Relaxed structures: NbN

In NbN, every Nb atom was replaced by V, Zr or Ta. Each began in the structure of NbN, and the atoms and the lattice relaxed within its symmetry.

NbN (Fm-3m), unstable to distortion according to a learned potential, relaxed in revPBE (GPAW):
{"group": "Fm-3m", "cell": {"a": 4.425}, "sites": [["N", "4a", 0, 0, 0], ["Nb", "4b", 0, 0, 0.5]]}

NbN (Fm-3m), unstable to distortion according to a learned potential, relaxed in LAK (VASP):
{"group": "Fm-3m", "cell": {"a": 4.455}, "sites": [["N", "4a", 0, 0, 0], ["Nb", "4b", 0, 0, 0.5]]}

VN (Fm-3m), unstable to distortion according to a learned potential, relaxed in revPBE (GPAW):
{"group": "Fm-3m", "cell": {"a": 4.15}, "sites": [["N", "4a", 0, 0, 0], ["V", "4b", 0, 0, 0.5]]}

ZrN (Fm-3m), relaxed in revPBE (GPAW):
{"group": "Fm-3m", "cell": {"a": 4.601}, "sites": [["N", "4a", 0, 0, 0], ["Zr", "4b", 0, 0, 0.5]]}

ZrN (Fm-3m), relaxed in LAK (VASP):
{"group": "Fm-3m", "cell": {"a": 4.629}, "sites": [["N", "4a", 0, 0, 0], ["Zr", "4b", 0, 0, 0.5]]}

TaN (Fm-3m), unstable to distortion according to a learned potential, relaxed in revPBE (GPAW):
{"group": "Fm-3m", "cell": {"a": 4.433}, "sites": [["N", "4a", 0, 0, 0], ["Ta", "4b", 0, 0, 0.5]]}

ZrN (Fm-3m), held on the lattice of NbN, relaxed in r2SCAN (VASP):
{"group": "Fm-3m", "cell": {"a": 4.411}, "sites": [["N", "4a", 0, 0, 0], ["Zr", "4b", 0, 0, 0.5]]}

ZrN (Fm-3m), held on the lattice of NbN, relaxed in revPBE (GPAW):
{"group": "Fm-3m", "cell": {"a": 4.425}, "sites": [["N", "4a", 0, 0, 0], ["Zr", "4b", 0, 0, 0.5]]}

ZrN (Fm-3m), held on the lattice of NbN, relaxed in LAK (VASP):
{"group": "Fm-3m", "cell": {"a": 4.455}, "sites": [["N", "4a", 0, 0, 0], ["Zr", "4b", 0, 0, 0.5]]}
